Relaxed structures: Ag4PdNiSn2

In Ag4PdNiSn2, every Ni atom was replaced by Co or Au. Each began in the structure of Ag4PdNiSn2, and the atoms and the lattice relaxed within its symmetry.

Ag4PdNiSn2 (Pm), relaxed in PBE (SIESTA):
{"group": "Pm", "cell": {"a": 4.91, "b": 4.724, "c": 6.197, "beta": 90.16}, "sites": [["Ag", "1a", 0.18, 0, 0.7483], ["Ag", "1a", 0.1898, 0, 0.2505], ["Ag", "1a", 0.6958, 0, 0.5044], ["Ag", "1b", 0.305, 0.5, 0.9948], ["Ni", "1b", 0.808, 0.5, 0.753], ["Pd", "1b", 0.8109, 0.5, 0.2485], ["Sn", "1a", 0.7016, 0, 0.9941], ["Sn", "1b", 0.3089, 0.5, 0.5064]]}

Ag4PdCoSn2 (Pm), spin-polarized, relaxed in PBE (SIESTA) (doubtful: it relaxed to a cell whose proportions differ from the given one's by over 8%):
{"group": "Pm", "cell": {"a": 4.763, "b": 4.696, "c": 6.445, "beta": 90.08}, "sites": [["Ag", "1a", 0.2059, 0, 0.7495], ["Ag", "1a", 0.2116, 0, 0.2501], ["Ag", "1a", 0.7146, 0, 0.5052], ["Ag", "1b", 0.286, 0.5, 0.9946], ["Co", "1b", 0.7866, 0.5, 0.7501], ["Pd", "1b", 0.7893, 0.5, 0.2499], ["Sn", "1a", 0.7206, 0, 0.9939], ["Sn", "1b", 0.2855, 0.5, 0.5066]]}

Ag4PdAuSn2 (Pm), relaxed in PBE (SIESTA):
{"group": "Pm", "cell": {"a": 5.148, "b": 4.849, "c": 6.13, "beta": 90.06}, "sites": [["Ag", "1a", 0.1687, 0, 0.7486], ["Ag", "1a", 0.1751, 0, 0.2509], ["Ag", "1a", 0.6822, 0, 0.4962], ["Ag", "1b", 0.3146, 0.5, 0.0013], ["Au", "1b", 0.829, 0.5, 0.2499], ["Pd", "1b", 0.8226, 0.5, 0.7528], ["Sn", "1a", 0.682, 0, 0.988], ["Sn", "1b", 0.3257, 0.5, 0.5123]]}

Ag4PdAuSn2 (Pm), held on the lattice of Ag4PdNiSn2, relaxed in PBEsol (VASP):
{"group": "Pm", "cell": {"a": 4.856, "b": 4.613, "c": 5.949, "beta": 90.29}, "sites": [["Ag", "1a", 0.1727, 0, 0.251], ["Ag", "1a", 0.1767, 0, 0.7488], ["Ag", "1a", 0.6771, 0, 0.5017], ["Ag", "1b", 0.3194, 0.5, 0.9996], ["Au", "1b", 0.8267, 0.5, 0.7512], ["Pd", "1b", 0.8225, 0.5, 0.2487], ["Sn", "1a", 0.6842, 0, 0.0099], ["Sn", "1b", 0.3207, 0.5, 0.4891]]}

Ag4PdAuSn2 (Pm), held on the lattice of Ag4PdNiSn2, relaxed in PBE (SIESTA):
{"group": "Pm", "cell": {"a": 4.91, "b": 4.724, "c": 6.196, "beta": 90.16}, "sites": [["Ag", "1a", 0.1799, 0, 0.2508], ["Ag", "1a", 0.1853, 0, 0.749], ["Ag", "1a", 0.6879, 0, 0.5004], ["Ag", "1b", 0.3093, 0.5, 0.0007], ["Au", "1b", 0.8183, 0.5, 0.751], ["Pd", "1b", 0.8156, 0.5, 0.2489], ["Sn", "1a", 0.6911, 0, 0.0108], ["Sn", "1b", 0.3126, 0.5, 0.4884]]}
